Relaxed structures: InGaAs2

Films of InGaAs2 with (11-20) faces were cut to different thicknesses. Each has the bulk's composition, and bare surfaces. The in-plane lattice was held at the bulk's, and all atoms relaxed.

The (11-20) surface of InGaAs2 (P3m1), 10.3 Å film, relaxed in PBEsol:
20
Lattice="6.8449 0 0 0 7.1705 0 0 0 21.2797" pbc="T T F"
As 1.001 5.806 6.154
As 4.154 1.287 6.445
In 6.658 0.796 6.898
Ga 3.157 6.347 7.083
In 0.076 4.859 8.442
As 1.034 2.427 8.505
Ga 3.51 2.354 8.57
As 4.259 4.764 8.608
As 4.26 1.21 10.64
In 0.073 1.25 10.64
As 1.013 5.973 10.64
Ga 3.493 5.99 10.64
Ga 3.51 2.354 12.71
As 4.259 4.764 12.672
As 1.034 2.427 12.775
In 0.076 4.859 12.838
Ga 3.157 6.347 14.196
In 6.658 0.796 14.382
As 4.154 1.287 14.835
As 1.001 5.806 15.126
